Crystal record: MgBi2 (P6/mmm)

MgBi2 was derived from TlBi2 (P6/mmm) by replacing Tl by Ag, then replacing Ag by Mg.

Method
PBE: plane-wave DFT (VASP), gave the structure
SevenNet-l3i5: machine-learned potential, relaxed for itself
r2SCAN: meta-GGA DFT (VASP), relaxed for itself

Computing times, on virtual CPUs of a shared server
Method | k-points | One run
PBE (VASP) | 7×7×11 | 27 s on 1 CPU
r2SCAN (VASP) | 7×7×11 | 46 s on 1 CPU
SevenNet-l3i5 | n/a | under 1 s on 1 CPU
One run is the wall time to compute the 3-atom cell from scratch, at fixed geometry with those k-points, plus any analysis of its bands, orbitals and charges, which differs between methods.

A machine-learned potential finds that this structure, once disturbed, distorts and gains at least 127 meV per atom. The density of states is a broadened average over interpolated bands, and can be 20% or more from the value at the Fermi level itself. PBE: This metal's phonons change too much with the k-mesh or smearing to give. The Fermi velocity is from interpolated bands, which at times puts it 10 to 20% too low.

Structure
data_MgBi2
_symmetry_space_group_name_H-M 'P6/mmm'
_symmetry_Int_Tables_number 191
_cell_length_a 5.651
_cell_length_b 5.651
_cell_length_c 3.308
_cell_angle_alpha 90
_cell_angle_beta 90
_cell_angle_gamma 120
loop_
_atom_site_label
_atom_site_fract_x
_atom_site_fract_y
_atom_site_fract_z
Mg1 0 0 0
Bi1 0.3333 0.6667 0.5

Properties
Formation energy (eV/atom): PBE gives 0.058, SevenNet-l3i5 gives 0.066
Volume per atom (Å³): PBE gives 30.49, SevenNet-l3i5 gives 30.61, r2SCAN gives 29.94
Density of states at E_F (states/eV per atom): PBE gives 0.62, r2SCAN gives 0.55
Mean Fermi velocity (10⁵ m/s): PBE gives 8.5, r2SCAN gives 9.4

It has no band gap in PBE, and the states at the Fermi level are mainly Bi p. With 10×10×14 k-points in place of 7×7×11, PBE gives a density of states at E_F of 0.57 states/eV per atom and a mean Fermi velocity of 9.5 × 10⁵ m/s.

Stability
At 0 K, PBE finds it unstable against strain. In PBE it is unstable against its elements.